Relaxed structures: Ga4Al3As4Sb3

In Ga4Al3As4Sb3, one As atom in 8 (site 3 of 4) was replaced by C, Ge or Sn. All runs used one cell of 28 atoms, in which the atoms and the lattice relaxed.

Ga4Al3As4Sb3 (P1), relaxed in r2SCAN:
28
Lattice="-0.0005 -8.3292 -0.0016 9.0443 -2.0818 0.0067 -3.8005 4.1662 9.4453" pbc="T T T"
Al 8.839 -6.246 0.051
Al 8.84 -2.082 0.051
Sb 4.884 -8.328 1.038
Sb 4.884 -4.164 1.039
Al 3.348 -6.246 1.464
Al 3.348 -2.081 1.464
As -0.933 -4.164 2.42
As -0.932 0.001 2.421
Ga 6.787 -8.328 2.855
Ga 6.787 -4.163 2.856
As 2.412 -6.246 3.728
As 2.412 -2.082 3.728
Ga 1.03 -4.164 3.928
Ga 1.03 0.001 3.929
As 5.656 -4.164 5.058
As 5.657 0.001 5.059
Ga 4.293 -6.246 5.369
Ga 4.294 -2.081 5.37
Sb -0.027 -4.164 6.332
Sb -0.027 0.001 6.333
Ga -1.562 -2.081 6.691
Ga -1.561 2.083 6.692
As 3.348 -6.245 7.682
As 3.349 -2.081 7.683
Al 2.025 -4.163 8.005
Al 2.026 0.002 8.006
Sb -2.451 -2.081 9.166
Sb -2.451 2.083 9.167

Ga4Al3As4Sb3 (P1), relaxed in PBEsol:
28
Lattice="-0.0009 -8.3126 -0.0027 9.0157 -2.0772 0.0078 -3.7869 4.1589 9.4253" pbc="T T T"
Al 8.804 -6.234 0.052
Al 8.805 -2.077 0.053
Sb 4.879 -8.311 1.036
Sb 4.879 -4.155 1.037
Al 3.342 -6.233 1.46
Al 3.342 -2.077 1.462
As -0.93 -4.155 2.418
As -0.93 0.001 2.419
Ga 6.771 -8.31 2.856
Ga 6.772 -4.154 2.857
As 2.404 -6.234 3.723
As 2.405 -2.077 3.724
Ga 1.031 -4.155 3.917
Ga 1.031 0.001 3.918
As 5.636 -4.155 5.048
As 5.636 0.001 5.049
Ga 4.282 -6.232 5.354
Ga 4.282 -2.076 5.356
Sb -0.032 -4.155 6.314
Sb -0.032 0.002 6.315
Ga -1.56 -2.076 6.68
Ga -1.56 2.08 6.681
As 3.338 -6.232 7.657
As 3.338 -2.075 7.658
Al 2.017 -4.153 7.983
Al 2.018 0.003 7.984
Sb -2.443 -2.076 9.151
Sb -2.442 2.08 9.152

C substituting for As (site 3 of 4) in Ga4Al3As4Sb3 (P1), 1 in 8, relaxed in r2SCAN:
28
Lattice="0.0005 -8.0748 -0.0022 8.9966 -2.0192 -0.0155 -3.804 4.0402 9.3659" pbc="T T T"
Al 8.747 -6.089 0.033
Sb 4.817 -8.002 1.065
Sb 4.888 -4.112 1.102
Al 3.333 -2.035 1.52
Al 3.175 -6.045 1.84
As -0.817 -4.083 2.44
As -0.822 0.049 2.406
Ga 6.751 -8.077 2.816
Ga 6.857 -4.032 2.862
C 2.411 -6.053 3.671
As 2.341 -2.021 3.724
Ga 1.237 0.331 3.849
Ga 1.244 -4.364 3.853
Ga 3.937 -6.055 5.037
As 5.566 -4.096 4.972
As 5.533 0.056 4.958
Ga 4.254 -2.024 5.256
Sb 0.01 -4.081 6.192
Sb -0.038 0.05 6.178
Ga -1.586 -2.043 6.584
Ga -1.676 2.05 6.621
As 3.275 -6.056 7.528
As 3.305 -2.014 7.577
Al 1.95 -4.029 7.955
Al 1.928 -0.003 7.95
Sb -2.336 -2.009 9.116
Sb -2.427 2.016 9.104
Al 4.944 2.056 9.349

C substituting for As (site 3 of 4) in Ga4Al3As4Sb3 (P1), 1 in 8, relaxed in PBEsol:
28
Lattice="0.0009 -8.0427 -0.0036 8.9689 -2.0116 -0.0185 -3.7952 4.0259 9.346" pbc="T T T"
Al 8.71 -6.071 0.028
Sb 4.809 -7.964 1.06
Sb 4.89 -4.106 1.098
Al 3.336 -2.032 1.525
Al 3.169 -6.018 1.841
As -0.807 -4.067 2.441
As -0.813 0.052 2.405
Ga 6.733 -8.044 2.815
Ga 6.848 -4.015 2.863
C 2.401 -6.028 3.667
As 2.318 -2.012 3.721
Ga 1.247 -4.349 3.839
Ga 1.237 0.335 3.837
As 5.507 0.062 4.945
Ga 3.919 -6.031 5.019
As 5.542 -4.086 4.956
Ga 4.24 -2.017 5.234
Sb 0.003 -4.068 6.164
Sb -0.052 0.056 6.152
Ga -1.585 -2.035 6.569
Ga -1.685 2.047 6.619
As 3.264 -6.031 7.492
As 3.293 -2.004 7.541
Al 1.935 -4.012 7.931
Al 1.91 -0.002 7.924
Sb -2.319 -1.999 9.099
Sb -2.42 2.01 9.099
Al 4.917 2.055 9.324

Ge substituting for As (site 3 of 4) in Ga4Al3As4Sb3 (P1), 1 in 8, relaxed in r2SCAN:
28
Lattice="-0.0006 -8.2261 -0.0018 9.1378 -2.0559 -0.0086 -3.8558 4.1148 9.4806" pbc="T T T"
Al 8.898 -6.171 0.057
Al 8.897 -2.053 0.066
Sb 4.952 -8.231 1.018
Sb 4.939 -4.107 1.01
Al 3.37 -6.171 1.474
Al 3.362 -2.054 1.499
As -0.951 -4.101 2.442
As -0.946 -0.01 2.448
Ga 6.825 -4.109 2.847
Ga 6.845 -8.227 2.857
Ge 2.447 -6.169 3.722
As 2.413 -2.055 3.755
Ga 1.05 -4.162 3.929
Ga 1.053 0.05 3.931
As 5.707 -4.118 5.055
As 5.725 0.007 5.072
Ga 4.284 -6.172 5.338
Ga 4.332 -2.052 5.367
Sb -0.023 -4.095 6.339
Sb -0.009 -0.015 6.343
Ga -1.64 -2.047 6.717
Ga -1.601 2.051 6.725
As 3.408 -6.167 7.695
As 3.385 -2.055 7.695
Al 2.043 -4.124 8.022
Al 2.05 0.015 8.024
Sb -2.474 -2.056 9.191
Sb -2.473 2.059 9.204

Ge substituting for As (site 3 of 4) in Ga4Al3As4Sb3 (P1), 1 in 8, relaxed in PBEsol:
28
Lattice="-0.001 -8.1943 -0.0032 9.1154 -2.0474 -0.0094 -3.8466 4.1002 9.4629" pbc="T T T"
Al 8.866 -6.147 0.058
Al 8.864 -2.045 0.069
Sb 4.953 -8.199 1.013
Sb 4.936 -4.09 1.003
Al 3.366 -6.148 1.472
Al 3.356 -2.044 1.5
As -0.95 -4.084 2.442
As -0.944 -0.011 2.45
Ga 6.808 -4.092 2.844
Ga 6.832 -8.194 2.856
Ge 2.441 -6.145 3.719
As 2.404 -2.047 3.755
Ga 1.048 -4.144 3.919
Ga 1.052 0.048 3.921
As 5.688 -4.102 5.042
As 5.71 0.008 5.062
Ga 4.278 -6.148 5.323
Ga 4.322 -2.042 5.353
Sb -0.03 -4.076 6.32
Sb -0.013 -0.016 6.325
Ga -1.644 -2.037 6.709
Ga -1.599 2.043 6.717
As 3.405 -6.141 7.665
As 3.378 -2.047 7.67
Al 2.033 -4.108 7.998
Al 2.043 0.019 8.001
Sb -2.467 -2.047 9.178
Sb -2.466 2.053 9.19

Sn substituting for As (site 3 of 4) in Ga4Al3As4Sb3 (P1), 1 in 8, relaxed in r2SCAN:
28
Lattice="0.0001 -8.2857 -0.0029 9.1868 -2.0716 -0.002 -3.8694 4.1463 9.5198" pbc="T T T"
Al 8.96 -6.206 0.066
Al 8.961 -2.078 0.095
Sb 4.996 -8.32 1.001
Sb 4.954 -4.11 0.977
Al 3.442 -6.223 1.315
Al 3.366 -2.064 1.487
As 8.184 -6.183 2.436
As -0.996 -0.03 2.457
Ga 6.81 -4.14 2.844
Ga 6.874 -8.285 2.875
Sn 2.48 -6.214 3.729
As 2.439 -2.069 3.77
Ga 0.952 -4.092 3.965
Ga 0.958 -0.051 3.97
As 5.765 -4.13 5.09
As 5.799 -0.011 5.121
Ga 4.369 -2.064 5.415
Ga 4.425 -6.22 5.451
Sb -0.032 -4.106 6.4
Sb 0.004 -0.031 6.411
Ga -1.642 -2.047 6.76
Ga -1.563 2.055 6.765
As 3.417 -2.071 7.743
As 3.466 -6.21 7.756
Al 2.086 -4.161 8.043
Al 2.103 0.025 8.048
Sb -2.521 -2.07 9.216
Sb -2.492 2.078 9.242

Sn substituting for As (site 3 of 4) in Ga4Al3As4Sb3 (P1), 1 in 8, relaxed in PBEsol:
28
Lattice="-0.0036 -8.2588 0.0009 9.1618 -2.0607 0.0002 -3.8561 4.1267 9.4969" pbc="T T T"
Al 8.927 -6.183 0.072
Al 8.925 -2.069 0.102
Sb 4.99 -8.291 1.005
Sb 4.947 -4.089 0.972
Al 3.435 -6.196 1.315
Al 3.356 -2.051 1.488
As 8.159 -6.161 2.44
As -0.995 -0.033 2.46
Ga 6.789 -4.125 2.842
Ga 6.857 -8.257 2.879
Sn 2.471 -6.195 3.726
As 2.432 -2.063 3.77
Ga 0.953 -4.076 3.956
Ga 0.961 -0.049 3.962
As 5.744 -4.118 5.078
As 5.783 -0.013 5.112
Ga 4.416 -6.202 5.437
Ga 4.358 -2.059 5.402
Sb -0.037 -4.096 6.385
Sb 0.004 -0.041 6.397
Ga -1.646 -2.043 6.749
Ga -1.556 2.042 6.752
As 3.459 -6.189 7.73
As 3.41 -2.067 7.72
Al 2.076 -4.15 8.023
Al 2.101 0.026 8.026
Sb -2.514 -2.075 9.201
Sb -2.483 2.064 9.222
